Relaxed structures: Ge2Si5

In Ge2Si5, every Ge atom was replaced by C or Sn. Each began in the structure of Ge2Si5, and the atoms and the lattice relaxed within its symmetry.

C2Si5 (R3m), unstable to distortion according to a learned potential, relaxed in PBEsol (VASP):
{"group": "R3m", "cell": {"a": 3.395, "c": 61.323}, "sites": [["C", "3a", 0, 0, 0.2142], ["C", "3a", 0, 0, 0.3893], ["C", "3a", 0, 0, 0.5401], ["C", "3a", 0, 0, 0.6428], ["Si", "3a", 0, 0, 0.0648], ["Si", "3a", 0, 0, 0.1031], ["Si", "3a", 0, 0, 0.2447], ["Si", "3a", 0, 0, 0.3583], ["Si", "3a", 0, 0, 0.5096], ["Si", "3a", 0, 0, 0.6739], ["Si", "3a", 0, 0, 0.7875], ["Si", "3a", 0, 0, 0.8252], ["Si", "3a", 0, 0, 0.9292], ["Si", "3a", 0, 0, 0.9674]]}

Sn2Si5 (R3m), held on the lattice of Ge2Si5, relaxed in PBEsol (VASP):
{"group": "R3m", "cell": {"a": 3.888, "c": 66.594}, "sites": [["Si", "3a", 0, 0, 0.0366], ["Si", "3a", 0, 0, 0.0704], ["Si", "3a", 0, 0, 0.182], ["Si", "3a", 0, 0, 0.216], ["Si", "3a", 0, 0, 0.3187], ["Si", "3a", 0, 0, 0.5069], ["Si", "3a", 0, 0, 0.643], ["Si", "3a", 0, 0, 0.7456], ["Si", "3a", 0, 0, 0.8913], ["Si", "3a", 0, 0, 0.9251], ["Sn", "3a", 0, 0, 0.3559], ["Sn", "3a", 0, 0, 0.47], ["Sn", "3a", 0, 0, 0.6059], ["Sn", "3a", 0, 0, 0.7825]]}
